Monoclinic In4B2AsP5 from first principles

In4B2AsP5 was built from In2GaAs3 (Imm2; itself made from InAs by substitution) by replacing Ga by B, then replacing 83.3% of the As by P in an ordered pattern.

The geometry is from PBEsol (420 eV cutoff) under symmetry constraints. Single-point runs followed with the hybrid HSE06. Values from the machine-learned potential PET-OMAD-S follow a separate relaxation.

Computing times, on virtual CPUs of a shared Intel Xeon (Granite Rapids) server
Method | k-points | One run
PBEsol | 6×6×5 | 3.7 min on 1 CPU
r2SCAN | 6×6×5 | 6.4 min on 1 CPU
HSE06 | 3×3×3 | 8.4 min on 1 CPU
PET-OMAD-S | n/a | under 1 s on 1 CPU
One run is the wall time to compute the 12-atom cell from scratch, at fixed geometry with those k-points, plus any analysis of its bands, orbitals and charges, which differs between methods.

The HSE06 k-mesh misses a band edge, which was reached by a step of 0.24 eV along the PBEsol bands. The formation energy's elemental references include orthorhombic P.

The crystal is monoclinic (Cm). Its primitive cell in extended XYZ format, in Å:
12
Lattice="1.8952 5.7407 2.8008 -1.8952 5.7407 -2.8008 -3.7896 0 5.601" pbc="T T T"
B -1.979 5.741 4.111
B -1.812 5.741 -1.484
P -1.9 4.117 3.03
P 0.005 9.838 0.244
P -3.787 5.741 5.196
P 0.005 1.643 0.244
P -1.9 7.364 3.03
As -0.002 5.741 5.218
In -1.896 1.89 4.215
In 0.002 7.568 1.394
In 0.002 3.913 1.394
In -1.896 9.591 4.215

At 0 K, PET-OMAD-S finds no imaginary vibration at the zone centre. Its PBEsol energy of mixing from In2BAs3 and In2BP3 in the Imm2 structure is −14 meV/atom.

Method | Band gap (eV) | Formation energy (eV/atom) | Volume per atom (Å³) | Bulk modulus (GPa)
PBEsol | 0.16 | −0.072 | 20.31 | n/a
HSE06 | 0.88 | n/a | n/a | n/a
PET-OMAD-S | n/a | −0.074 | 20.30 | 81